Relaxed structures: Ni3Sn

In Ni3Sn, one Sn atom in 8 was replaced by Al, Pb or Bi. All runs used one cell of 32 atoms, in which the atoms and the lattice relaxed.

Ni3Sn (I4/mmm), relaxed in r2SCAN:
{"group": "I4/mmm", "cell": {"a": 3.761, "c": 7.106}, "sites": [["Ni", "2a", 0, 0, 0], ["Ni", "4d", 0, 0.5, 0.25], ["Sn", "2b", 0, 0, 0.5]]}

Ni3Sn (I4/mmm), relaxed in PBEsol:
{"group": "I4/mmm", "cell": {"a": 3.743, "c": 7.104}, "sites": [["Ni", "2a", 0, 0, 0], ["Ni", "4d", 0, 0.5, 0.25], ["Sn", "2b", 0, 0, 0.5]]}

Ni3Sn (I4/mmm), relaxed in r2SCAN+SOC:
{"group": "I4/mmm", "cell": {"a": 3.782, "c": 7.019}, "sites": [["Ni", "2a", 0, 0, 0], ["Ni", "4d", 0, 0.5, 0.25], ["Sn", "2b", 0, 0, 0.5]]}

Al substituting for Sn in Ni3Sn (I4/mmm), 1 in 8, relaxed in r2SCAN:
{"group": "I4/mmm", "cell": {"a": 7.52, "c": 14.008}, "sites": [["Al", "2b", 0, 0, 0.5], ["Ni", "4d", 0, 0.5, 0.25], ["Ni", "4e", 0, 0, 0.2507], ["Ni", "8h", 0.2448, 0.2448, 0.5], ["Ni", "16n", 0, 0.2429, 0.378], ["Ni", "16n", 0, 0.2506, 0.1244], ["Sn", "2a", 0, 0, 0], ["Sn", "4c", 0, 0.5, 0], ["Sn", "8f", 0.25, 0.25, 0.25]]}

Al substituting for Sn in Ni3Sn (I4/mmm), 1 in 8, relaxed in PBEsol:
{"group": "I4/mmm", "cell": {"a": 7.473, "c": 14.057}, "sites": [["Al", "2b", 0, 0, 0.5], ["Ni", "4d", 0, 0.5, 0.25], ["Ni", "4e", 0, 0, 0.2506], ["Ni", "8h", 0.2448, 0.2448, 0.5], ["Ni", "16n", 0, 0.2433, 0.3777], ["Ni", "16n", 0, 0.2506, 0.1245], ["Sn", "2a", 0, 0, 0], ["Sn", "4c", 0, 0.5, 0], ["Sn", "8f", 0.25, 0.25, 0.25]]}

Al substituting for Sn in Ni3Sn (I4/mmm), 1 in 8, relaxed in HSE06:
{"group": "I4/mmm", "cell": {"a": 7.563, "c": 13.807}, "sites": [["Al", "2b", 0, 0, 0.5], ["Ni", "4d", 0, 0.5, 0.25], ["Ni", "4e", 0, 0, 0.2502], ["Ni", "8h", 0.2453, 0.2453, 0.5], ["Ni", "16n", 0, 0.2432, 0.3779], ["Ni", "16n", 0, 0.2507, 0.1243], ["Sn", "2a", 0, 0, 0], ["Sn", "4c", 0, 0.5, 0], ["Sn", "8f", 0.25, 0.25, 0.25]]}

Pb substituting for Sn in Ni3Sn (I4/mmm), 1 in 8, relaxed in r2SCAN:
{"group": "I4/mmm", "cell": {"a": 7.539, "c": 14.248}, "sites": [["Ni", "4d", 0, 0.5, 0.25], ["Ni", "4e", 0, 0, 0.25], ["Ni", "8h", 0.2468, 0.2468, 0], ["Ni", "16n", 0, 0.2496, 0.1254], ["Ni", "16n", 0, 0.2534, 0.3737], ["Pb", "2b", 0, 0, 0.5], ["Sn", "2a", 0, 0, 0], ["Sn", "4c", 0, 0.5, 0], ["Sn", "8f", 0.25, 0.25, 0.25]]}

Pb substituting for Sn in Ni3Sn (I4/mmm), 1 in 8, relaxed in PBEsol:
{"group": "I4/mmm", "cell": {"a": 7.503, "c": 14.242}, "sites": [["Ni", "4d", 0, 0.5, 0.25], ["Ni", "4e", 0, 0, 0.2501], ["Ni", "8h", 0.247, 0.247, 0], ["Ni", "16n", 0, 0.2496, 0.1253], ["Ni", "16n", 0, 0.2533, 0.3738], ["Pb", "2b", 0, 0, 0.5], ["Sn", "2a", 0, 0, 0], ["Sn", "4c", 0, 0.5, 0], ["Sn", "8f", 0.25, 0.25, 0.25]]}

Pb substituting for Sn in Ni3Sn (I4/mmm), 1 in 8, relaxed in HSE06:
{"group": "I4/mmm", "cell": {"a": 7.595, "c": 13.993}, "sites": [["Ni", "4d", 0, 0.5, 0.25], ["Ni", "4e", 0, 0, 0.2501], ["Ni", "8h", 0.2472, 0.2472, 0], ["Ni", "16n", 0, 0.2496, 0.1254], ["Ni", "16n", 0, 0.2532, 0.3737], ["Pb", "2b", 0, 0, 0.5], ["Sn", "2a", 0, 0, 0], ["Sn", "4c", 0, 0.5, 0], ["Sn", "8f", 0.25, 0.25, 0.25]]}

Bi substituting for Sn in Ni3Sn (I4/mmm), 1 in 8, relaxed in r2SCAN:
{"group": "I4/mmm", "cell": {"a": 7.537, "c": 14.286}, "sites": [["Bi", "2b", 0, 0, 0.5], ["Ni", "4d", 0, 0.5, 0.25], ["Ni", "4e", 0, 0, 0.2492], ["Ni", "8h", 0.246, 0.246, 0], ["Ni", "16n", 0, 0.2498, 0.1253], ["Ni", "16n", 0, 0.2533, 0.3736], ["Sn", "2a", 0, 0, 0], ["Sn", "4c", 0, 0.5, 0], ["Sn", "8f", 0.25, 0.25, 0.25]]}

Bi substituting for Sn in Ni3Sn (I4/mmm), 1 in 8, relaxed in PBEsol:
{"group": "I4/mmm", "cell": {"a": 7.501, "c": 14.279}, "sites": [["Bi", "2b", 0, 0, 0.5], ["Ni", "4d", 0, 0.5, 0.25], ["Ni", "4e", 0, 0, 0.2494], ["Ni", "8h", 0.2463, 0.2463, 0], ["Ni", "16n", 0, 0.2498, 0.1253], ["Ni", "16n", 0, 0.2532, 0.3737], ["Sn", "2a", 0, 0, 0], ["Sn", "4c", 0, 0.5, 0], ["Sn", "8f", 0.25, 0.25, 0.25]]}

Bi substituting for Sn in Ni3Sn (I4/mmm), 1 in 8, relaxed in r2SCAN+SOC:
{"group": "I4/mmm", "cell": {"a": 7.556, "c": 14.195}, "sites": [["Bi", "2b", 0, 0, 0.5], ["Ni", "4d", 0, 0.5, 0.25], ["Ni", "4e", 0, 0, 0.2489], ["Ni", "8h", 0.246, 0.246, 0], ["Ni", "16n", 0, 0.2498, 0.1254], ["Ni", "16n", 0, 0.2531, 0.3737], ["Sn", "2a", 0, 0, 0], ["Sn", "4c", 0, 0.5, 0], ["Sn", "8f", 0.25, 0.25, 0.25]]}

Bi substituting for Sn in Ni3Sn (I4/mmm), 1 in 8, relaxed in HSE06:
{"group": "I4/mmm", "cell": {"a": 7.565, "c": 14.121}, "sites": [["Bi", "2b", 0, 0, 0.5], ["Ni", "4d", 0, 0.5, 0.25], ["Ni", "4e", 0, 0, 0.2495], ["Ni", "8h", 0.2463, 0.2463, 0], ["Ni", "16n", 0, 0.2499, 0.1255], ["Ni", "16n", 0, 0.2526, 0.3739], ["Sn", "2a", 0, 0, 0], ["Sn", "4c", 0, 0.5, 0], ["Sn", "8f", 0.25, 0.25, 0.25]]}
